Relaxed structures from a DFT study of Hf on Ga's site in GaSb (F-43m)

They can include metastable forms and reference structures, such as a clean host or a free molecule. Learned potentials proposed many of the starting structures, and made any amorphous part.

A periodic cell (Ga26HfSb27, net moment 1 μB), relaxed in HSE06:
54
Lattice="9.157 0 -9.157 0 9.157 -9.157 9.157 9.157 0" pbc="T T T"
Sb 13.703 13.717 -16.781
Sb 10.712 10.743 -16.729
Sb 16.674 16.677 -16.696
Ga 12.235 9.174 -15.245
Sb 10.691 7.644 -13.738
Sb 7.629 10.69 -13.731
Sb 13.734 10.71 -13.734
Sb 10.684 13.736 -13.732
Sb 16.788 13.737 -13.736
Sb 13.736 16.801 -13.736
Ga 6.11 6.113 -12.21
Ga 12.213 6.114 -12.208
Ga 9.158 9.158 -12.212
Ga 15.238 9.175 -12.224
Ga 12.208 12.216 -12.197
Sb 10.798 16.692 -10.769
Sb 10.691 4.591 -10.68
Sb 7.635 7.637 -10.683
Sb 13.733 7.641 -10.682
Sb 4.588 10.694 -10.679
Sb 10.682 10.684 -10.682
Sb 16.757 10.757 -10.75
Sb 7.63 13.74 -10.67
Sb 13.763 13.723 -10.684
Ga 6.104 3.059 -9.155
Ga 3.103 6.069 -9.154
Ga 9.157 6.106 -9.155
Ga 15.207 6.061 -9.154
Ga 6.107 9.156 -9.157
Ga 12.208 9.157 -9.152
Ga 9.158 12.204 -9.155
Hf 9.143 18.225 -9.16
Sb 7.626 4.589 -7.629
Sb 4.584 7.639 -7.626
Sb 10.679 7.637 -7.628
Sb 7.631 10.683 -7.629
Sb 13.729 10.694 -7.634
Sb 10.685 13.739 -7.641
Ga 6.078 0.021 -6.085
Ga 3.052 3.062 -6.106
Ga 9.143 3.082 -6.08
Ga 0.023 6.079 -6.078
Ga 6.107 6.112 -6.099
Ga 12.204 6.112 -6.099
Ga 9.157 9.158 -6.099
Ga 6.108 12.214 -6.111
Sb 4.58 4.587 -4.577
Sb 7.626 7.643 -4.571
Sb 10.687 10.69 -4.583
Ga 3.083 0.023 -3.071
Ga 0.023 3.088 -3.078
Ga 9.142 6.081 -3.072
Ga 6.11 3.062 -3.048
Ga 3.053 3.053 0.001

A periodic cell (Ga26HfSb27, charge -3), relaxed in HSE06:
54
Lattice="9.157 0 -9.157 0 9.157 -9.157 9.157 9.157 0" pbc="T T T"
Ga 15.174 15.228 -18.185
Sb 10.5 10.739 -16.959
Sb 16.827 16.868 -16.907
Sb 13.797 13.619 -16.646
Ga 12.138 9.413 -15.318
Ga 12.238 15.22 -15.263
Ga 18.14 15.244 -15.264
Ga 15.294 18.287 -15.29
Ga 15.309 12.156 -15.021
Sb 10.626 7.695 -13.876
Sb 13.858 16.694 -13.757
Sb 7.598 10.724 -13.735
Sb 10.767 13.642 -13.738
Sb 13.882 10.409 -13.609
Sb 17.053 13.551 -13.54
Ga 12.135 6.152 -12.326
Ga 12.337 12.076 -12.265
Ga 9.251 15.227 -12.297
Ga 12.304 18.235 -12.314
Ga 9.135 9.139 -12.241
Ga 15.345 15.089 -12.247
Sb 16.158 11.23 -11.3
Sb 10.64 4.602 -10.788
Sb 10.575 16.953 -10.786
Sb 7.568 7.637 -10.715
Sb 4.502 10.74 -10.696
Sb 10.656 10.696 -10.716
Sb 7.61 13.832 -10.691
Sb 13.65 13.771 -10.66
Sb 13.651 7.525 -10.65
Hf 17.776 9.635 -9.697
Ga 12.077 15.384 -9.268
Ga 9.114 6.09 -9.214
Ga 12.163 9.141 -9.185
Ga 6.063 9.205 -9.176
Ga 9.123 12.235 -9.186
Ga 6.014 3.077 -9.085
Ga 12.166 3.195 -9.111
Sb 10.671 7.578 -7.655
Sb 4.455 7.727 -7.681
Sb 10.62 13.831 -7.682
Sb 7.575 4.63 -7.622
Sb 7.607 10.718 -7.622
Sb 13.674 10.658 -7.609
Ga 6.026 6.213 -6.157
Ga 12.173 12.282 -6.178
Ga 9.143 3.087 -6.12
Ga 9.161 9.148 -6.145
Sb 10.775 10.643 -4.669
Sb 4.561 4.619 -4.628
Sb 7.655 7.613 -4.607
Ga 6.074 3.105 -3.034
Ga 0.705 2.131 -2.278
Ga 6.883 8.4 -2.172

A periodic cell (Ga26HfSb27, charge +1), relaxed in DD-RSH-CAM:
54
Lattice="9.157 0 -9.157 0 9.157 -9.157 9.157 9.157 0" pbc="T T T"
Sb 10.673 10.704 -16.806
Sb 13.716 13.721 -16.785
Sb 16.659 16.685 -16.65
Ga 12.22 9.175 -15.251
Sb 10.688 13.721 -13.756
Sb 10.692 7.652 -13.727
Sb 7.643 10.695 -13.715
Sb 13.732 10.716 -13.738
Sb 16.785 13.727 -13.718
Sb 13.734 16.794 -13.735
Ga 6.109 6.115 -12.201
Ga 9.159 9.155 -12.198
Ga 15.246 9.175 -12.224
Ga 12.2 12.214 -12.195
Sb 10.823 16.685 -10.804
Sb 10.687 4.598 -10.683
Sb 7.634 7.635 -10.678
Sb 13.732 7.65 -10.687
Sb 4.603 10.696 -10.675
Sb 10.682 10.686 -10.681
Sb 16.772 10.742 -10.689
Sb 7.642 13.737 -10.674
Sb 13.751 13.726 -10.682
Ga 9.158 6.109 -9.156
Ga 6.115 9.156 -9.154
Ga 12.2 9.155 -9.158
Ga 9.159 12.199 -9.155
Hf 9.129 18.141 -9.182
Ga 6.089 3.075 -9.118
Ga 3.106 6.069 -9.113
Sb 7.632 4.598 -7.626
Sb 10.68 7.635 -7.634
Sb 4.589 7.651 -7.619
Sb 7.634 10.686 -7.631
Sb 13.711 10.693 -7.637
Sb 10.675 13.733 -7.634
Ga 6.062 0.068 -6.059
Ga 3.05 3.067 -6.101
Ga 9.136 3.062 -6.101
Ga 6.104 6.113 -6.094
Ga 12.205 6.115 -6.111
Ga 9.156 9.155 -6.113
Ga 6.118 12.214 -6.114
Ga 0.036 6.071 -6.049
Sb 4.579 4.587 -4.577
Sb 7.628 7.651 -4.579
Sb 10.672 10.693 -4.597
Ga 3.096 0.067 -3.093
Ga 0.03 3.074 -3.063
Ga 6.111 3.071 -3.05
Ga 3.06 6.114 -3.055
Ga 9.134 6.069 -3.101
Ga 3.06 3.064 -0.028
Ga 6.056 6.069 -0.029

A periodic cell (Ga26HfSb27, net moment 1 μB), relaxed in DD-RSH-CAM:
54
Lattice="9.157 0 -9.157 0 9.157 -9.157 9.157 9.157 0" pbc="T T T"
Ga 12.074 12.095 -18.253
Ga 15.154 15.23 -18.081
Sb 10.373 10.432 -17.079
Sb 16.885 16.897 -16.814
Sb 13.646 13.604 -16.718
Ga 12.083 9.291 -15.372
Ga 9.2 12.099 -15.38
Ga 9.144 6.13 -15.226
Ga 6.116 9.155 -15.238
Ga 15.296 12.199 -15.186
Ga 12.23 15.269 -15.223
Sb 10.736 13.604 -13.807
Sb 10.699 7.692 -13.742
Sb 13.713 10.647 -13.741
Sb 7.647 10.72 -13.719
Sb 16.816 13.735 -13.669
Sb 13.753 16.793 -13.693
Ga 9.385 15.229 -12.288
Ga 6.13 6.114 -12.162
Ga 12.225 6.167 -12.199
Ga 3.056 9.155 -12.166
Ga 9.164 9.176 -12.192
Ga 12.269 12.201 -12.156
Ga 9.17 3.038 -12.112
Ga 15.367 9.43 -12.086
Sb 10.727 4.621 -10.65
Sb 10.693 10.7 -10.652
Sb 7.652 7.659 -10.648
Sb 13.776 7.671 -10.62
Sb 4.584 10.722 -10.647
Sb 13.781 13.737 -10.632
Sb 7.656 13.818 -10.642
Sb 10.635 16.902 -10.552
Sb 17.133 10.632 -10.316
Ga 6.179 3.037 -9.124
Ga 3.069 6.132 -9.144
Ga 9.173 6.118 -9.127
Ga 6.11 9.176 -9.133
Ga 12.232 9.2 -9.089
Ga 9.192 12.241 -9.103
Sb 7.647 4.622 -7.573
Sb 10.704 7.644 -7.593
Sb 4.56 7.695 -7.595
Sb 7.649 10.696 -7.599
Sb 13.763 10.725 -7.583
Sb 10.7 13.784 -7.592
Ga 3.066 3.09 -6.067
Ga 6.102 6.169 -6.07
Ga 9.211 9.197 -6.058
Sb 4.592 4.633 -4.549
Sb 7.684 7.666 -4.513
Sb 10.713 10.723 -4.524
Ga 6.111 3.097 -3.031
Hf 7.789 7.72 -1.349

A periodic cell (Ga26HfSb27, charge -1, net moment 2 μB), relaxed in DD-RSH-CAM:
54
Lattice="9.157 0 -9.157 0 9.157 -9.157 9.157 9.157 0" pbc="T T T"
Ga 12.083 12.088 -18.248
Ga 15.198 15.204 -18.096
Sb 10.362 10.428 -17.088
Sb 16.888 16.897 -16.82
Sb 13.632 13.633 -16.722
Ga 12.079 9.265 -15.384
Ga 9.209 12.105 -15.368
Ga 9.132 6.119 -15.246
Ga 6.13 9.143 -15.241
Ga 15.278 12.21 -15.201
Ga 12.213 15.271 -15.203
Sb 13.687 10.661 -13.758
Sb 10.682 13.663 -13.769
Sb 10.697 7.668 -13.741
Sb 7.644 10.722 -13.717
Sb 16.82 13.722 -13.677
Sb 13.759 16.792 -13.692
Ga 6.135 6.103 -12.168
Ga 12.24 6.169 -12.181
Ga 3.076 9.159 -12.157
Ga 9.166 9.172 -12.199
Ga 12.241 12.22 -12.178
Ga 6.128 12.261 -12.179
Ga 9.367 15.272 -12.194
Ga 9.173 3.034 -12.112
Ga 15.332 9.425 -12.117
Sb 4.601 10.729 -10.65
Sb 10.703 10.69 -10.655
Sb 10.731 4.616 -10.649
Sb 7.655 7.651 -10.648
Sb 13.787 7.676 -10.614
Sb 13.773 13.73 -10.643
Sb 7.649 13.76 -10.592
Sb 10.663 16.997 -10.49
Sb 17.105 10.626 -10.349
Ga 3.053 6.131 -9.179
Ga 6.177 3.034 -9.144
Ga 9.174 6.108 -9.121
Ga 6.109 9.17 -9.129
Ga 12.242 9.192 -9.095
Ga 9.206 12.217 -9.096
Sb 7.641 4.611 -7.574
Sb 10.705 7.646 -7.594
Sb 4.565 7.666 -7.601
Sb 7.647 10.694 -7.594
Sb 13.773 10.719 -7.585
Sb 10.712 13.774 -7.597
Ga 3.08 3.087 -6.069
Ga 6.121 6.168 -6.058
Ga 9.215 9.204 -6.059
Sb 4.601 4.63 -4.543
Sb 7.67 7.708 -4.526
Sb 10.727 10.723 -4.524
Hf 7.779 7.724 -1.395

A periodic cell (Ga26HfSb27, charge -2, net moment 1 μB), relaxed in DD-RSH-CAM:
54
Lattice="9.157 0 -9.157 0 9.157 -9.157 9.157 9.157 0" pbc="T T T"
Ga 15.146 15.197 -18.197
Sb 10.534 10.64 -16.93
Sb 16.768 16.889 -16.942
Sb 13.735 13.593 -16.671
Ga 18.218 15.334 -15.361
Ga 12.178 9.349 -15.284
Ga 12.231 15.212 -15.239
Ga 15.285 18.262 -15.247
Ga 15.211 12.04 -15.101
Sb 10.642 7.678 -13.838
Sb 16.829 13.72 -13.785
Sb 7.623 10.711 -13.741
Sb 10.811 13.59 -13.727
Sb 13.768 16.748 -13.705
Sb 13.917 10.32 -13.558
Ga 12.169 6.161 -12.282
Ga 12.379 12.034 -12.252
Ga 9.286 15.189 -12.314
Ga 9.156 9.155 -12.226
Ga 15.282 15.163 -12.19
Ga 12.229 18.256 -12.183
Sb 16.135 11.097 -11.338
Sb 10.705 4.626 -10.688
Sb 7.61 7.631 -10.701
Sb 4.575 10.707 -10.689
Sb 10.676 10.699 -10.693
Sb 7.624 13.84 -10.688
Sb 10.533 16.89 -10.691
Sb 13.69 7.584 -10.65
Sb 13.688 13.723 -10.637
Hf 17.822 9.597 -9.652
Ga 9.153 6.133 -9.158
Ga 6.087 9.153 -9.152
Ga 9.129 12.242 -9.181
Ga 12.11 15.332 -9.244
Ga 6.112 3.058 -9.083
Ga 12.177 3.05 -9.138
Ga 12.205 9.174 -9.149
Sb 4.475 7.68 -7.663
Sb 10.655 13.786 -7.655
Sb 7.624 4.63 -7.604
Sb 10.707 7.623 -7.61
Sb 7.621 10.698 -7.634
Sb 13.737 10.674 -7.585
Ga 9.179 3.06 -6.131
Ga 6.029 6.162 -6.138
Ga 9.167 9.171 -6.109
Ga 12.182 12.233 -6.127
Sb 4.559 4.596 -4.592
Sb 7.681 7.567 -4.625
Sb 10.73 10.667 -4.572
Ga 0.073 3.056 -3.047
Ga 6.119 3.1 -3.037
Ga 7.014 8.259 -2.152

A periodic cell (Ga26HfSb27, net moment 1 μB), relaxed in DD-RSH-CAM:
54
Lattice="9.157 0 -9.157 0 9.157 -9.157 9.157 9.157 0" pbc="T T T"
Ga 12.204 12.206 -18.31
Sb 13.703 13.717 -16.788
Sb 10.692 10.726 -16.739
Sb 16.683 16.696 -16.693
Ga 12.234 9.172 -15.244
Sb 10.688 7.64 -13.737
Sb 7.632 10.688 -13.733
Sb 13.734 10.713 -13.734
Sb 10.684 13.735 -13.733
Sb 16.788 13.738 -13.736
Sb 13.736 16.799 -13.736
Ga 6.109 6.112 -12.208
Ga 12.214 6.114 -12.209
Ga 9.158 9.158 -12.21
Ga 15.24 9.174 -12.223
Ga 12.208 12.219 -12.194
Sb 10.789 16.709 -10.772
Sb 10.693 4.593 -10.68
Sb 7.634 7.635 -10.682
Sb 13.734 7.639 -10.681
Sb 4.59 10.698 -10.676
Sb 10.683 10.684 -10.682
Sb 16.777 10.743 -10.741
Sb 7.63 13.734 -10.674
Sb 13.763 13.724 -10.676
Ga 6.109 3.054 -9.157
Ga 3.094 6.073 -9.155
Ga 9.157 6.106 -9.155
Ga 15.216 6.066 -9.152
Ga 6.107 9.156 -9.156
Ga 12.207 9.157 -9.153
Ga 9.158 12.204 -9.155
Hf 9.143 18.218 -9.161
Sb 7.624 4.59 -7.63
Sb 4.582 7.637 -7.628
Sb 10.68 7.635 -7.63
Sb 7.631 10.684 -7.63
Sb 13.725 10.697 -7.636
Sb 10.686 13.733 -7.637
Ga 6.072 0.031 -6.084
Ga 3.052 3.06 -6.101
Ga 9.143 3.082 -6.083
Ga 0.023 6.078 -6.08
Ga 6.106 6.113 -6.098
Ga 12.205 6.111 -6.102
Ga 9.158 9.158 -6.101
Ga 6.109 12.218 -6.114
Sb 4.58 4.585 -4.577
Sb 7.628 7.641 -4.573
Sb 10.684 10.688 -4.581
Ga 3.09 0.032 -3.073
Ga 0.024 3.091 -3.076
Ga 6.11 3.06 -3.051
Ga 9.142 6.08 -3.071

A periodic cell (Ga26HfSb27, charge -3), relaxed in DD-RSH-CAM:
54
Lattice="9.157 0 -9.157 0 9.157 -9.157 9.157 9.157 0" pbc="T T T"
Ga 15.168 15.234 -18.177
Sb 10.496 10.727 -16.97
Sb 16.851 16.868 -16.917
Sb 13.805 13.606 -16.633
Ga 12.143 9.428 -15.312
Ga 12.24 15.22 -15.262
Ga 18.129 15.234 -15.254
Ga 15.305 18.28 -15.295
Ga 15.316 12.15 -14.989
Sb 10.624 7.699 -13.892
Sb 13.869 16.689 -13.753
Sb 7.598 10.725 -13.734
Sb 10.775 13.634 -13.731
Sb 13.913 10.364 -13.585
Sb 17.098 13.516 -13.51
Ga 12.359 12.061 -12.273
Ga 15.358 15.066 -12.254
Ga 9.255 15.237 -12.299
Ga 12.297 18.231 -12.315
Ga 9.136 9.136 -12.243
Sb 16.154 11.232 -11.328
Sb 10.63 4.61 -10.806
Sb 10.546 16.983 -10.769
Sb 13.64 7.527 -10.655
Sb 7.56 7.635 -10.72
Sb 4.49 10.742 -10.692
Sb 10.656 10.703 -10.723
Sb 7.61 13.847 -10.689
Sb 13.652 13.768 -10.656
Hf 17.752 9.657 -9.677
Ga 12.066 15.394 -9.277
Ga 9.11 6.089 -9.218
Ga 12.159 9.145 -9.187
Ga 6.06 9.208 -9.176
Ga 9.12 12.239 -9.188
Ga 6.026 3.064 -9.091
Ga 12.156 3.206 -9.112
Sb 10.67 7.576 -7.656
Sb 4.443 7.734 -7.681
Sb 10.615 13.84 -7.683
Sb 7.574 4.628 -7.62
Sb 7.598 10.728 -7.618
Sb 13.677 10.654 -7.607
Ga 6.021 6.218 -6.163
Ga 12.174 12.289 -6.185
Ga 9.149 3.083 -6.123
Ga 9.159 9.153 -6.15
Sb 10.774 10.652 -4.676
Sb 4.566 4.617 -4.628
Sb 7.649 7.621 -4.613
Ga 2.974 6.157 -3.182
Ga 6.075 3.106 -3.026
Ga 0.701 2.134 -2.281
Ga 6.876 8.397 -2.173
